Computed properties of MnCo7 (P-6m2)

This crystal was derived from TiNi7 (P-6m2) by replacing Ni by Co, then replacing Ti by Mn.

We optimised the atoms and lattice with plane-wave PBEsol in our DFT code, keeping the symmetry. We then ran MS-PBEl (VASP) on the result. For comparison we relaxed it with the machine-learned potential MACE-MPA-0 and r2SCAN (our DFT code).

Computing times, on virtual CPUs of a shared AMD EPYC server
Method | k-points | One run
PBEsol (our DFT code) | 8×8×9 | 99 s on 1 CPU
MS-PBEl (VASP) | 8×8×9 | not given
r2SCAN (our DFT code) | 8×8×9 | 82 s on 1 CPU
MACE-MPA-0 | n/a | under 1 s on 1 CPU
PBEsol+DMFT (w2dynamics) | 14×12×12 | not given
One run is the wall time to compute the 8-atom cell from scratch, at fixed geometry with those k-points, plus any analysis of its bands, orbitals and charges, which differs between methods. DMFT's k-points and times are for primitive cells, which can have fewer atoms, and one run covers its bands and all the iterations of its loop.

The formation energy's elemental references include antiferromagnetic fcc Mn. MS-PBEl is a meta-GGA “made simple”, meant for molecules on metals. The density of states is a broadened average over interpolated bands, and can be 20% or more from the value at the Fermi level itself. Bulk MnCo7 was computed with parallel spins. At its relaxed geometry under PBEsol, one antiparallel start ends about 45 meV per magnetic atom higher, and no other order was tried.

data_MnCo7
_symmetry_space_group_name_H-M 'P-6m2'
_symmetry_Int_Tables_number 187
_cell_length_a 4.925
_cell_length_b 4.925
_cell_length_c 3.927
_cell_angle_alpha 90
_cell_angle_beta 90
_cell_angle_gamma 120
loop_
_atom_site_label
_atom_site_fract_x
_atom_site_fract_y
_atom_site_fract_z
Mn1 0.6667 0.3333 0
Co1 0 0 0.5
Co2 0.1673 0.3346 0
Co3 0.0014 0.5007 0.5

Property | Method and value
Formation energy (eV/atom) | MACE-MPA-0 gives 0.011
Spin moment per atom (μB) | MS-PBEl gives 1.80, r2SCAN gives 2.00
Volume per atom (Å³) | MACE-MPA-0 gives 10.98
Bulk modulus (GPa) | MACE-MPA-0 gives 157
Density of states at E_F (states/eV per atom) | MS-PBEl gives 1.01, r2SCAN gives 0.86

Dynamical mean-field theory (PBEsol+DMFT in w2dynamics; U = 7.3 eV and J = 0.88 eV on Co d; U = 6 eV and J = 0.76 eV on Mn d) describes the paramagnet at 600 K. Such results depend on U and J. The paramagnet is a metal whose quasiparticles are damped, so its mass enhancement is rough. It has a mass enhancement of 2.0 and unscreened d moments of up to 1.5 μB.

At 0 K, PBEsol finds no imaginary vibration at the zone centre, though r2SCAN finds it unstable against strain. In PBEsol it is unstable against its elements.